Relaxed structures from a DFT study of K on Si's site in Si3N4 (P63/m)

They can include metastable forms and reference structures, such as a clean host or a free molecule. Learned potentials proposed many of the starting structures, and made any amorphous part.

A periodic cell (KN48Si35, charge -3), relaxed in DD-RSH-CAM:
84
Lattice="3.8028 -6.5866 5.8122 -7.6055 0 5.8122 -3.8028 -6.5866 -5.8122" pbc="T T T"
K -3.828 -6.188 -5.115
N -2.815 -8.707 -2.188
N -2.373 -4.552 -2.196
N -6.309 -6.408 -2.15
N -1.176 -11.029 -0.89
Si -3.582 -9.249 -0.72
N -5.182 -8.528 -0.729
N -9.005 -6.765 -0.719
N -1.468 -6.751 -0.737
Si -6.169 -5.405 -0.747
Si -1.589 -5.042 -0.746
N -4.739 -4.452 -0.697
N -1.372 -1.901 -0.716
N -7.581 -8.762 0.708
N -2.832 -8.7 0.723
N 0.015 -8.604 0.738
Si -5.996 -8.072 0.732
Si -1.345 -7.751 0.724
Si -8.929 -7.71 0.736
N -6.188 -6.35 0.734
N -2.382 -4.557 0.732
Si -3.984 -3.918 0.724
N -3.834 -2.196 0.739
Si -2.281 -1.492 0.72
Si -2.486 -11.967 2.216
Si -5.441 -11.627 2.199
N -3.876 -10.944 2.163
Si -3.588 -9.244 2.172
N -5.184 -8.525 2.186
N -9.002 -6.764 2.187
N -1.476 -6.755 2.186
Si -6.181 -5.412 2.195
Si 1.416 -5.402 2.181
Si -1.576 -5.054 2.184
Si -9.111 -4.98 2.15
N -4.769 -4.419 2.181
N 0.009 -4.361 2.184
Si 0.212 -2.657 2.183
Si -7.393 -2.635 2.189
N -1.376 -1.911 2.163
N -7.501 -4.346 2.264
N -1.14 -11.077 2.351
Si -0.221 -10.525 3.564
N -7.614 -8.756 3.618
N -2.798 -8.71 3.623
Si 1.553 -8.098 3.605
Si -8.987 -7.716 3.647
Si -1.376 -7.73 3.609
N -6.174 -6.358 3.646
N 1.29 -6.399 3.593
N -2.428 -4.58 3.631
Si -4.003 -3.887 3.628
N -3.811 -2.182 3.612
Si -2.227 -1.498 3.64
Si -5.178 -1.118 3.644
N -6.222 -11.174 3.659
Si -7.851 -10.492 3.711
N -0.018 -8.789 3.67
Si -6.026 -8.097 3.653
N -6.585 -2.131 3.652
N -3.702 -10.934 5.012
Si 1.311 -5.381 5.035
Si -5.311 -11.562 5.121
Si -3.587 -9.223 5.073
N -5.152 -8.513 5.078
N -1.443 -6.782 5.081
Si -6.203 -5.406 5.102
Si -1.626 -5.059 5.089
N -7.593 -4.364 5.105
N -4.82 -4.355 5.067
N -0.078 -4.358 5.081
Si -7.399 -2.656 5.089
N -5.935 -11.082 6.543
N -2.786 -8.735 6.541
Si -6.064 -8.108 6.54
Si -1.395 -7.718 6.537
N 1.256 -6.365 6.533
N -6.087 -6.312 6.538
N -2.461 -4.623 6.537
Si -4.019 -3.891 6.541
N -6.573 -2.139 6.541
N -5.147 -8.502 8.006
N -1.442 -6.775 7.995
N -4.805 -4.362 7.976

A periodic cell (KN48Si35, charge -2, net moment 1 μB), relaxed in DD-RSH-CAM:
84
Lattice="3.8028 -6.5866 5.8122 -7.6055 0 5.8122 -3.8028 -6.5866 -5.8122" pbc="T T T"
K -3.831 -6.19 -5.102
N -2.815 -8.71 -2.19
N -6.29 -6.405 -2.158
N -2.377 -4.55 -2.198
N -1.174 -11.002 -0.877
Si -3.592 -9.26 -0.733
N -5.18 -8.533 -0.733
N -9.01 -6.753 -0.713
N -1.476 -6.749 -0.738
Si -6.167 -5.412 -0.749
Si -1.595 -5.027 -0.747
N -4.745 -4.443 -0.7
N -1.371 -1.911 -0.714
N -7.582 -8.767 0.715
N -2.824 -8.72 0.721
N 0.035 -8.48 0.735
Si -5.994 -8.079 0.727
Si -8.929 -7.712 0.733
Si -1.452 -7.692 0.722
N -6.184 -6.357 0.731
N -2.389 -4.564 0.732
Si -3.99 -3.916 0.725
N -3.833 -2.196 0.734
Si -2.279 -1.494 0.722
Si -9.119 -4.967 2.144
Si -2.477 -11.963 2.213
Si -5.441 -11.632 2.199
N -3.875 -10.951 2.164
Si -3.593 -9.259 2.179
N -5.181 -8.529 2.184
N -9.007 -6.755 2.18
N -1.475 -6.752 2.183
Si -6.181 -5.42 2.19
Si 1.406 -5.411 2.192
Si -1.583 -5.038 2.187
N -4.775 -4.418 2.181
N 0.009 -4.368 2.182
Si 0.21 -2.659 2.18
Si -7.363 -2.65 2.199
N -1.379 -1.923 2.162
N -1.149 -11.032 2.334
N -7.504 -4.355 2.26
Si -0.227 -10.523 3.567
N -7.616 -8.757 3.634
N -0.01 -8.785 3.643
N -2.791 -8.713 3.618
Si -6.024 -8.103 3.644
Si 1.562 -8.097 3.618
Si -8.992 -7.716 3.632
Si -1.372 -7.732 3.617
N -6.18 -6.369 3.642
N 1.302 -6.398 3.604
N -2.431 -4.586 3.635
Si -4.01 -3.892 3.631
N -3.812 -2.185 3.623
Si -2.227 -1.5 3.636
N -6.225 -11.17 3.656
Si -7.855 -10.5 3.701
N -6.574 -2.139 3.66
Si -5.174 -1.115 3.651
N -3.702 -10.94 5.014
Si 1.322 -5.377 5.047
Si -5.318 -11.55 5.121
Si -3.56 -9.239 5.068
N -5.133 -8.521 5.072
N -1.438 -6.784 5.08
Si -6.213 -5.416 5.09
Si -1.625 -5.061 5.093
N -7.595 -4.371 5.108
N -4.823 -4.379 5.074
N -0.075 -4.364 5.08
Si -7.394 -2.659 5.094
N -5.954 -11.028 6.541
N -2.782 -8.739 6.542
Si -5.943 -8.11 6.542
Si -1.391 -7.717 6.541
N -6.141 -6.353 6.538
N 1.264 -6.366 6.535
N -2.462 -4.625 6.538
Si -4.02 -3.896 6.54
N -6.57 -2.145 6.544
N -5.125 -8.51 8.016
N -1.441 -6.777 7.998
N -4.809 -4.384 7.97

A periodic cell (KN48Si35, charge -1, net moment 2 μB), relaxed in DD-RSH-CAM:
84
Lattice="3.8028 -6.5866 5.8122 -7.6055 0 5.8122 -3.8028 -6.5866 -5.8122" pbc="T T T"
K -3.83 -6.252 -5.175
N -2.818 -8.715 -2.198
N -6.236 -6.377 -2.186
N -2.366 -4.561 -2.195
N -1.178 -11.001 -0.85
Si -3.596 -9.26 -0.742
N -5.178 -8.52 -0.742
N -8.99 -6.76 -0.725
N -1.47 -6.761 -0.746
Si -6.176 -5.399 -0.744
Si -1.576 -5.042 -0.742
N -4.744 -4.437 -0.711
N -1.37 -1.915 -0.724
N -7.577 -8.765 0.723
N -2.826 -8.73 0.717
Si -6 -8.069 0.716
Si -8.925 -7.718 0.724
Si -1.434 -7.712 0.702
N -6.182 -6.346 0.721
N -2.386 -4.573 0.726
Si -3.984 -3.919 0.729
N -3.834 -2.201 0.716
Si -2.279 -1.512 0.709
N 0.004 -8.612 0.833
N -3.88 -10.932 2.15
Si -9.112 -4.983 2.132
N -1.373 -1.925 2.145
Si -2.573 -12.016 2.168
Si -5.457 -11.629 2.192
Si -3.621 -9.227 2.17
N -5.198 -8.517 2.18
N -9.005 -6.765 2.176
N -1.436 -6.772 2.165
Si -6.184 -5.409 2.188
Si 1.42 -5.399 2.18
Si -1.571 -5.047 2.176
N -4.776 -4.41 2.175
N 0.014 -4.371 2.175
N -7.509 -4.346 2.25
Si 0.217 -2.665 2.167
Si -7.377 -2.641 2.185
N -1.114 -11.171 2.401
Si -0.161 -10.496 3.633
N -0.009 -8.782 3.612
N -2.795 -8.724 3.609
Si -6.033 -8.086 3.643
Si 1.579 -8.084 3.61
Si -9.001 -7.719 3.625
Si -1.384 -7.73 3.611
N -6.177 -6.357 3.639
N 1.307 -6.392 3.594
N -2.429 -4.598 3.619
Si -4.001 -3.884 3.622
N -3.798 -2.172 3.61
N -6.579 -2.132 3.644
Si -2.209 -1.504 3.62
Si -5.175 -1.119 3.64
N -6.227 -11.174 3.656
Si -7.856 -10.502 3.718
N -7.62 -8.755 3.696
N -3.709 -10.933 5.002
Si 1.309 -5.373 5.027
Si -5.32 -11.562 5.119
Si -3.581 -9.229 5.07
N -5.164 -8.522 5.073
N -1.437 -6.787 5.07
Si -6.196 -5.402 5.088
Si -1.632 -5.063 5.083
N -7.589 -4.372 5.102
N -4.815 -4.357 5.065
N -0.083 -4.364 5.075
Si -7.386 -2.664 5.081
N -5.972 -11.069 6.538
N -2.788 -8.731 6.533
Si -5.978 -8.081 6.535
Si -1.392 -7.718 6.532
N 1.251 -6.375 6.516
N -6.112 -6.33 6.534
N -2.465 -4.629 6.532
Si -4.019 -3.892 6.541
N -6.564 -2.152 6.531
N -5.142 -8.502 8.001
N -1.415 -6.771 7.99
N -4.803 -4.364 7.983

A periodic cell (KN48Si35, charge +3, net moment 2 μB), relaxed in DD-RSH-CAM:
84
Lattice="3.8028 -6.5866 5.8122 -7.6055 0 5.8122 -3.8028 -6.5866 -5.8122" pbc="T T T"
K -3.782 -6.191 -5.121
N -6.087 -6.278 -2.264
N -2.835 -8.716 -2.207
N -2.368 -4.68 -2.157
Si -3.927 -4.046 -2.064
N -1.123 -11.02 -0.833
Si -3.662 -9.264 -0.79
N -5.212 -8.506 -0.784
N -1.421 -1.93 -0.789
N -8.997 -6.768 -0.731
N -1.389 -6.838 -0.673
Si -6.168 -5.42 -0.748
Si -1.543 -5.089 -0.68
N -4.765 -4.418 -0.667
N -3.829 -2.185 0.616
N -7.588 -8.779 0.709
N -2.94 -8.726 0.698
Si -6.022 -8.08 0.687
Si -8.93 -7.751 0.713
N -6.179 -6.356 0.702
N -2.399 -4.603 0.734
Si -2.274 -1.478 0.68
Si -1.699 -7.645 0.776
Si -3.975 -3.9 0.762
N -0.645 -9.392 1.968
Si -2.517 -11.914 2.114
Si 0.204 -2.64 2.142
N -1.38 -1.911 2.102
Si -5.45 -11.642 2.167
N -3.869 -10.922 2.157
Si -3.7 -9.227 2.168
N -5.241 -8.516 2.17
N -9.002 -6.807 2.189
N -1.438 -6.762 2.177
Si -6.15 -5.429 2.165
Si 1.402 -5.347 2.194
Si -9.057 -5.089 2.217
Si -1.575 -5.005 2.194
N -7.518 -4.376 2.215
N -4.796 -4.363 2.183
N 0.006 -4.353 2.151
Si -7.309 -2.689 2.192
N -1.04 -10.664 2.285
N -0.075 -8.88 3.283
Si 1.625 -8.028 3.544
N -6.209 -11.176 3.638
N -2.821 -8.731 3.587
Si -6.063 -8.076 3.62
Si -8.999 -7.783 3.647
Si -1.481 -7.692 3.617
N -6.185 -6.353 3.625
N 1.273 -6.385 3.573
N -2.437 -4.596 3.62
Si -3.994 -3.849 3.63
N -6.567 -2.152 3.637
N -3.784 -2.132 3.573
Si -2.199 -1.448 3.569
Si -5.175 -1.123 3.62
Si -7.843 -10.514 3.71
N -7.613 -8.777 3.724
Si -5.294 -11.623 5.025
N -3.72 -10.954 5.029
Si -3.546 -9.266 5.042
N -5.113 -8.502 5.038
Si -6.194 -5.36 5.034
Si 1.335 -5.348 5.018
N -1.416 -6.795 5.057
Si -1.628 -5.053 5.074
N -7.598 -4.373 5.087
N -0.075 -4.37 5.058
N -4.813 -4.347 5.062
Si -7.403 -2.658 5.064
N -2.814 -8.711 6.518
Si -5.401 -7.788 6.496
Si -1.389 -7.71 6.522
N -6.127 -6.309 6.515
N 1.318 -6.325 6.515
N -2.46 -4.639 6.52
Si -4.013 -3.898 6.537
N -6.593 -2.127 6.504
N -5.875 -11.045 6.552
N -5.088 -8.494 7.969
N -1.414 -6.775 7.973
N -4.797 -4.377 7.982

A periodic cell (KN48Si35, net moment 3 μB), relaxed in DD-RSH-CAM:
84
Lattice="3.8028 -6.5866 5.8122 -7.6055 0 5.8122 -3.8028 -6.5866 -5.8122" pbc="T T T"
K -3.801 -6.226 -5.161
N -2.819 -8.722 -2.192
N -6.235 -6.368 -2.184
N -2.382 -4.581 -2.176
N -1.129 -11.031 -0.834
Si -3.602 -9.256 -0.733
N -5.181 -8.518 -0.739
N -9.009 -6.771 -0.733
N -1.452 -6.768 -0.732
Si -6.166 -5.401 -0.74
Si -1.578 -5.05 -0.713
N -4.754 -4.42 -0.704
N -1.374 -1.909 -0.729
N -7.579 -8.763 0.723
N -2.828 -8.726 0.723
Si -6 -8.07 0.718
Si -8.927 -7.734 0.724
Si -1.43 -7.716 0.721
N -6.191 -6.346 0.719
N -2.396 -4.574 0.735
Si -3.989 -3.911 0.74
N -3.835 -2.195 0.711
Si -2.277 -1.509 0.71
N 0.006 -8.653 0.816
N -1.372 -1.912 2.147
Si -2.568 -12.014 2.167
Si -5.454 -11.633 2.165
N -3.877 -10.934 2.161
Si -3.624 -9.225 2.171
N -5.2 -8.517 2.182
N -9.021 -6.777 2.183
N -1.441 -6.768 2.173
Si -6.174 -5.413 2.182
Si 1.409 -5.391 2.174
Si -9.086 -5.038 2.232
Si -1.575 -5.045 2.184
N -7.53 -4.351 2.215
N -4.787 -4.4 2.183
N 0.007 -4.363 2.169
Si 0.211 -2.661 2.17
Si -7.388 -2.63 2.178
N -1.092 -11.171 2.385
N -6.227 -11.182 3.636
Si -0.175 -10.487 3.644
N -0.009 -8.779 3.586
N -2.795 -8.733 3.613
Si -6.036 -8.083 3.64
Si 1.578 -8.069 3.608
Si -9.007 -7.736 3.646
Si -1.39 -7.725 3.611
N -6.19 -6.353 3.634
N 1.309 -6.382 3.589
N -2.429 -4.591 3.622
Si -4.001 -3.882 3.629
N -3.8 -2.168 3.611
N -6.59 -2.138 3.636
Si -2.21 -1.499 3.622
Si -5.182 -1.135 3.62
Si -7.861 -10.502 3.707
N -7.621 -8.756 3.698
Si -5.29 -11.614 5.018
N -3.726 -10.935 5.037
Si 1.328 -5.372 5.029
Si -3.588 -9.215 5.071
N -5.176 -8.524 5.078
N -1.436 -6.785 5.067
Si -6.2 -5.394 5.083
Si -1.622 -5.06 5.077
N -7.597 -4.368 5.088
N -4.821 -4.352 5.068
N -0.068 -4.363 5.075
Si -7.396 -2.661 5.079
N -5.868 -11.047 6.536
N -2.793 -8.732 6.531
Si -5.987 -8.05 6.535
Si -1.395 -7.717 6.523
N 1.271 -6.371 6.517
N -6.119 -6.317 6.527
N -2.462 -4.621 6.52
Si -4.021 -3.894 6.54
N -6.571 -2.141 6.529
N -5.158 -8.51 7.993
N -1.421 -6.773 7.982
N -4.81 -4.361 7.982

A periodic cell (KN48Si35, charge +1, net moment 2 μB), relaxed in DD-RSH-CAM:
84
Lattice="3.8028 -6.5866 5.8122 -7.6055 0 5.8122 -3.8028 -6.5866 -5.8122" pbc="T T T"
N -2.851 -8.744 -2.167
N -6.308 -6.439 -2.179
N -2.377 -4.537 -2.196
Si -1.424 -7.786 -2.149
N -1.104 -11.08 -0.877
Si -3.712 -9.261 -0.752
N -5.286 -8.591 -0.752
N -1.545 -6.75 -0.759
Si -6.198 -5.475 -0.762
Si -1.555 -5.02 -0.791
N -9.038 -6.805 -0.708
N -4.79 -4.464 -0.71
N -1.382 -1.999 -0.723
K -0.742 -9.253 0.721
N -7.648 -8.809 0.743
N -3.098 -8.478 0.716
Si -6.067 -8.129 0.722
Si -9.007 -7.764 0.738
Si -2.339 -6.95 0.729
N -6.199 -6.4 0.724
N -2.504 -4.939 0.743
Si -4.054 -3.966 0.733
N -3.775 -2.269 0.701
Si -2.217 -1.506 0.721
N -3.827 -10.97 2.131
Si -2.408 -12.021 2.181
Si -5.399 -11.671 2.151
Si -3.686 -9.264 2.19
N -5.27 -8.577 2.203
N -9.029 -6.818 2.198
N -1.525 -6.757 2.203
Si -6.22 -5.467 2.178
Si 1.386 -5.455 2.211
N -4.814 -4.465 2.193
N -7.574 -4.404 2.212
N 0.011 -4.392 2.168
Si -7.283 -2.708 2.229
Si 0.186 -2.667 2.186
N -1.419 -2.028 2.17
N -1.073 -11.106 2.314
Si -9.131 -5.115 2.252
Si -1.552 -5.032 2.281
N 0.026 -8.811 3.5
N -6.206 -11.195 3.607
Si -0.245 -10.554 3.58
N -2.743 -8.797 3.57
Si -6.051 -8.103 3.645
Si 1.597 -8.091 3.641
Si -1.357 -7.773 3.599
N -6.263 -6.389 3.64
N 1.259 -6.417 3.622
Si -4.036 -3.935 3.649
N -3.842 -2.236 3.613
Si -2.276 -1.545 3.611
Si -5.174 -1.167 3.638
Si -7.856 -10.577 3.662
N -2.437 -4.599 3.667
N -6.519 -2.241 3.688
N -7.628 -8.803 3.774
Si -5.322 -11.694 4.977
N -3.76 -10.992 5.042
Si -3.481 -9.3 5.033
N -4.974 -8.398 4.988
N -1.412 -6.835 5.068
Si -6.228 -5.46 5.091
Si 1.378 -5.424 5.08
Si -1.602 -5.097 5.109
N -4.83 -4.461 5.088
N -7.593 -4.397 5.137
N -0.041 -4.383 5.111
Si -7.39 -2.671 5.108
N -6.028 -11.106 6.524
N -2.737 -8.819 6.536
Si -5.492 -8.016 6.548
Si -1.338 -7.77 6.529
N -6.202 -6.469 6.542
N 1.324 -6.408 6.533
N -2.456 -4.656 6.532
Si -4.027 -3.946 6.536
N -6.104 -9.836 6.584
N -6.611 -2.171 6.559
N -1.425 -6.823 7.986
N -4.819 -4.451 7.958
N -4.936 -8.358 8.102
